Relaxed structures: PdNb2O3S3

One point defect at a time was put into PdNb2O3S3: O vacancy (site 2 of 3); O interstitial. The perfect cell has 27 atoms. Its lattice was held, and the atoms relaxed.

PdNb2O3S3 (Cm), relaxed in r2SCAN+D3(BJ) (VASP):
{"group": "Cm", "cell": {"a": 11.241, "b": 3.064, "c": 9.334, "beta": 116.93}, "sites": [["Nb", "2a", 0.1282, 0.5, 0.3219], ["Nb", "2a", 0.37, 0, 0.6884], ["O", "2a", 0.1782, 0, 0.4928], ["O", "2a", 0.491, 0.5, 0.2278], ["O", "2a", 0.4991, 0.5, 0.8003], ["Pd", "2a", 0.4836, 0.5, 0.0052], ["S", "2a", 0.2088, 0, 0.1752], ["S", "2a", 0.2579, 0.5, 0.803], ["S", "2a", 0.3831, 0.5, 0.4854]]}

PdNb2O3S3 (Cm), relaxed in LDA (SIESTA):
{"group": "Cm", "cell": {"a": 10.947, "b": 3.026, "c": 9.054, "beta": 115.29}, "sites": [["Nb", "2a", 0.1266, 0.5, 0.3215], ["Nb", "2a", 0.3701, 0, 0.6889], ["O", "2a", 0.0023, 0, 0.7965], ["O", "2a", 0.1766, 0, 0.4959], ["O", "2a", 0.4877, 0.5, 0.2299], ["Pd", "2a", 0.4849, 0.5, 0.0057], ["S", "2a", 0.2127, 0, 0.1728], ["S", "2a", 0.2567, 0.5, 0.8098], ["S", "2a", 0.3824, 0.5, 0.479]]}

A neutral O vacancy (site 2 of 3) in PdNb2O3S3 (Cm), 27-atom cell, relaxed in r2SCAN+D3(BJ) (VASP):
26
Lattice="5.5467 -4.5956 -0.9084 -5.5467 -4.5956 0.9084 -5.5174 0 -7.5292" pbc="T T T"
Pd -0.108 -4.596 -8.198
S -1.538 -4.596 -6.439
O -4.443 -6.134 -6.025
O -4.443 -3.057 -6.025
S -7.162 -6.093 -5.649
S -7.162 -3.098 -5.649
Nb -5.312 -7.612 -4.932
Nb -5.243 -4.596 -4.933
Nb -5.312 -1.579 -4.932
S 1.637 -4.596 -4.652
O -0.753 -6.139 -4.032
O -0.753 -3.052 -4.032
S -3.979 -6.109 -3.421
S -3.979 -3.082 -3.421
O -6.275 -4.596 -3.137
Nb -0.344 -4.596 -2.703
O 4.183 -4.596 -2.671
Nb -0.352 -7.689 -2.623
Nb -0.352 -1.502 -2.623
O -1.341 -6.094 -1.707
S 1.363 -6.118 -1.732
O -1.341 -3.097 -1.707
S 1.363 -3.073 -1.732
S -4.188 -4.596 -0.665
Pd -0.206 -6.123 -0.027
Pd -0.206 -3.068 -0.027

A neutral O vacancy (site 2 of 3) in PdNb2O3S3 (Cm), 27-atom cell, relaxed in PBE+D3(BJ) (VASP):
26
Lattice="5.5087 -4.5776 -0.9486 -5.5087 -4.5776 0.9486 -5.4166 0 -7.4784" pbc="T T T"
Pd -0.044 -4.578 -8.215
S -1.498 -4.578 -6.465
O -4.315 -6.121 -5.961
O -4.315 -3.034 -5.961
S -7.071 -6.066 -5.619
S -7.071 -3.089 -5.619
Nb -5.232 -7.584 -4.879
Nb -5.161 -4.578 -4.889
Nb -5.232 -1.571 -4.879
S 1.664 -4.578 -4.605
O -0.749 -6.12 -4.035
O -0.749 -3.036 -4.035
S -3.913 -6.084 -3.351
S -3.913 -3.072 -3.351
O -6.226 -4.578 -3.101
Nb -0.321 -4.578 -2.697
O 4.132 -4.578 -2.713
Nb -0.339 -7.659 -2.616
Nb -0.339 -1.497 -2.616
O -1.339 -6.068 -1.699
S 1.39 -6.097 -1.734
O -1.339 -3.088 -1.699
S 1.39 -3.058 -1.734
S -4.128 -4.578 -0.632
Pd -0.187 -6.103 -0.024
Pd -0.187 -3.052 -0.024

A neutral O vacancy (site 2 of 3) in PdNb2O3S3 (Cm), 27-atom cell, relaxed in LDA (SIESTA):
26
Lattice="5.3872 -4.5394 -0.9671 -5.3872 -4.5394 0.9671 -5.2534 0 -7.3736" pbc="T T T"
Pd -0.019 -4.539 -8.146
S -1.468 -4.539 -6.396
O -4.17 -6.064 -5.878
O -4.17 -3.014 -5.878
S -6.909 -6.021 -5.53
S -6.909 -3.058 -5.53
Nb -5.078 -7.524 -4.818
Nb -5.018 -4.539 -4.819
Nb -5.078 -1.555 -4.818
S 1.657 -4.539 -4.522
O -0.715 -6.075 -3.999
O -0.715 -3.004 -3.999
S -3.785 -6.035 -3.283
S -3.785 -3.044 -3.283
O -6.074 -4.539 -3.037
Nb -0.303 -4.539 -2.673
O 4.036 -4.539 -2.693
Nb -0.322 -7.591 -2.585
Nb -0.322 -1.487 -2.585
O -1.316 -6.018 -1.681
S 1.4 -6.046 -1.715
O -1.316 -3.061 -1.681
S 1.4 -3.033 -1.715
S -3.998 -4.539 -0.591
Pd -0.183 -6.048 -0.028
Pd -0.183 -3.031 -0.028

A neutral O interstitial in PdNb2O3S3 (Cm), 27-atom cell, relaxed in r2SCAN+D3(BJ) (VASP):
28
Lattice="5.5467 -4.5956 -0.9084 -5.5467 -4.5956 0.9084 -5.5174 0 -7.5292" pbc="T T T"
O -1.974 -4.598 -7.527
O 0.96 -4.598 -6.998
O -4.398 -6.131 -6.052
O -4.398 -3.066 -6.052
S -1.69 -4.598 -5.984
S -7.086 -6.17 -5.637
S -7.086 -3.026 -5.637
Nb -5.201 -4.598 -4.98
Nb -5.208 -7.654 -4.934
Nb -5.208 -1.542 -4.934
S 1.629 -4.598 -4.378
O -0.68 -6.136 -4.016
O -0.68 -3.06 -4.016
S -3.922 -6.132 -3.481
S -3.922 -3.064 -3.481
O -6.232 -4.598 -3.188
Nb -0.302 -7.655 -2.7
O 4.184 -4.598 -2.746
Nb -0.302 -1.541 -2.7
Nb -0.28 -4.598 -2.627
O -1.311 -6.125 -1.714
S 1.404 -6.145 -1.704
O -1.311 -3.071 -1.714
S 1.404 -3.052 -1.704
Pd 5.266 -4.598 -1.097
S -4.155 -4.598 -0.816
Pd -0.173 -6.158 -0.03
Pd -0.173 -3.038 -0.03

A neutral O interstitial in PdNb2O3S3 (Cm), 27-atom cell, relaxed in PBE+D3(BJ) (VASP):
28
Lattice="5.5087 -4.5776 -0.9486 -5.5087 -4.5776 0.9486 -5.4166 0 -7.4784" pbc="T T T"
O -1.928 -4.58 -7.541
O 1.055 -4.58 -6.982
O -4.277 -6.108 -5.996
S -1.644 -4.58 -5.99
O -4.277 -3.052 -5.996
S -6.998 -6.146 -5.601
S -6.998 -3.014 -5.601
Nb -5.121 -7.624 -4.886
Nb -5.129 -4.58 -4.935
Nb -5.121 -1.536 -4.886
S 1.657 -4.58 -4.344
O -0.672 -6.109 -4.021
O -0.672 -3.051 -4.021
S -3.854 -6.106 -3.413
S -3.854 -3.054 -3.413
O -6.184 -4.58 -3.148
O 4.144 -4.58 -2.779
Nb -0.289 -7.625 -2.693
Nb -0.289 -1.535 -2.693
Nb -0.269 -4.58 -2.62
O -1.32 -6.103 -1.71
S 1.423 -6.124 -1.709
O -1.32 -3.057 -1.71
S 1.423 -3.037 -1.709
Pd 5.247 -4.58 -1.133
S -4.092 -4.58 -0.776
Pd -0.164 -6.134 -0.03
Pd -0.164 -3.026 -0.03

A neutral O interstitial in PdNb2O3S3 (Cm), 27-atom cell, relaxed in LDA (SIESTA):
28
Lattice="5.3872 -4.5394 -0.9671 -5.3872 -4.5394 0.9671 -5.2534 0 -7.3736" pbc="T T T"
O -1.863 -4.542 -7.481
O 1.087 -4.542 -6.917
O -4.131 -6.056 -5.912
S -1.597 -4.542 -5.913
O -4.131 -3.028 -5.912
S -6.842 -6.097 -5.516
S -6.842 -2.987 -5.516
Nb -4.988 -4.542 -4.866
Nb -4.977 -7.561 -4.818
Nb -4.977 -1.523 -4.818
S 1.662 -4.542 -4.291
O -0.64 -6.051 -3.984
O -0.64 -3.033 -3.984
S -3.73 -6.054 -3.344
S -3.73 -3.03 -3.344
O -6.033 -4.542 -3.086
O 4.041 -4.542 -2.77
Nb -0.276 -7.562 -2.659
Nb -0.276 -1.521 -2.659
Nb -0.252 -4.542 -2.587
O -1.3 -6.055 -1.689
S 1.435 -6.075 -1.688
O -1.3 -3.029 -1.689
S 1.435 -3.009 -1.688
Pd 5.131 -4.542 -1.143
S -3.964 -4.542 -0.736
Pd -0.162 -6.087 -0.033
Pd -0.162 -2.996 -0.033
